NaLiNi2O4 (P2/m)

This crystal was derived from NaLiCo2O4 (P2/m; itself made from LiCoO2 by substitution) by replacing Co by Ni.

PBE: plane-wave DFT (VASP), gave the structure
MACE-MPA-0: machine-learned potential, relaxed for itself

Computing times, on virtual CPUs of a shared server
Method | k-points | One run
PBE (VASP) | 8×13×7 | 2.7 min on 12 CPUs
MACE-MPA-0 | n/a | under 1 s on 1 CPU
One run is the wall time to compute the 8-atom cell from scratch, at fixed geometry with those k-points, plus any analysis of its bands, orbitals and charges, which differs between methods.

The density of states is a broadened average over interpolated bands, and can be 20% or more from the value at the Fermi level itself. PBE often misses the gap of magnetic compounds like this one. The spins were started parallel, and another order may lie lower.

The crystal is monoclinic, P2/m (No. 10), with a = 5.169 Å, b = 2.933 Å, c = 5.231 Å, β = 108.4°. Its sites are Li 1a (0, 0, 0); O 2m (0.208, 0, 0.711), 2n (0.254, 1/2, 0.300); Na 1e (1/2, 1/2, 0); Ni 1g (1/2, 0, 1/2), 1f (0, 1/2, 1/2).

Formation energy (eV/atom): PBE gives −1.203
Spin moment per atom (μB): PBE gives 0.25
Volume per atom (Å³): PBE gives 9.41, MACE-MPA-0 gives 9.26
Bulk modulus (GPa): MACE-MPA-0 gives 108
Density of states at E_F (states/eV per atom): PBE gives 0.43

It has no band gap in PBE, and the states at the Fermi level are mainly Ni d and O p.

At 0 K, MACE-MPA-0 finds it unstable, with imaginary vibration in a supercell of 64 atoms (down to 58i cm⁻¹).